LaSc5Rh4 (P4/mmm)

The starting structure is a calculated one from the Alexandria database (agm006050088).

The geometry is from r2SCAN (our DFT code, 500 eV cutoff) under symmetry constraints. Single-point runs followed with the hybrid HSE06 (our DFT code). Values from PBEsol (our DFT code) and the machine-learned potential PET-OMat-S follow a separate relaxation.

Computing times, on virtual CPUs of a shared AMD EPYC server
Method | k-points | One run
r2SCAN (our DFT code) | 10×10×2 | 60 s on 1 CPU
r2SCAN (VASP) | 10×10×2 | not given
PBEsol (our DFT code) | 10×10×2 | 37 s on 1 CPU
r2SCAN+SOC (our DFT code) | 10×10×2 | 59 s on 2 CPUs
rMS-RPBEl (VASP) | 10×10×2 | not given
HSE06 (our DFT code) | 10×10×2 | 44 s on 8 CPUs
PET-OMat-S | n/a | under 1 s on 1 CPU
One run is the wall time to compute the 10-atom cell from scratch, at fixed geometry with those k-points, plus any analysis of its bands, orbitals and charges, which differs between methods.

HSE06 tends to make a metal's bands too wide and its moments too large, so a GGA is often nearer to measurement. The density of states is a broadened average over interpolated bands, and can be 20% or more from the value at the Fermi level itself.

{"space_group": "P4/mmm (No. 123)", "abc_angstrom": [3.228, 3.228, 18.414], "angles": [90, 90, 90], "sites": [["Sc", "1d", 0.5, 0.5, 0.5], ["Sc", "2h", 0.5, 0.5, 0.1532], ["Sc", "2h", 0.5, 0.5, 0.3257], ["Rh", "2g", 0, 0, 0.2364], ["Rh", "2g", 0, 0, 0.4128], ["La", "1a", 0, 0, 0]]}

Property | r2SCAN | HSE06 | PBEsol | PET-OMat-S
Formation energy (eV/atom) | −0.851 | n/a | −0.779 | −0.774
Volume per atom (Å³) | 19.19 | n/a | 18.54 | 19.39
Bulk modulus (GPa) | n/a | n/a | 97 | 80
Density of states at E_F (states/eV per atom) | 0.58 | 0.44 | 0.62 | n/a
Shear modulus (GPa) | n/a | n/a | 44 | 42
Debye temperature from elasticity (K) | n/a | n/a | 316 | 312

It has no band gap in r2SCAN. It has none in HSE06 either. With 13×13×3 k-points in place of 10×10×2, r2SCAN gives a density of states at E_F of 0.53 states/eV per atom.

At 0 K, PBEsol finds no imaginary vibration at the zone centre, though PET-OMat-S finds it unstable, with imaginary vibration in a supercell of 40 atoms (down to 45i cm⁻¹).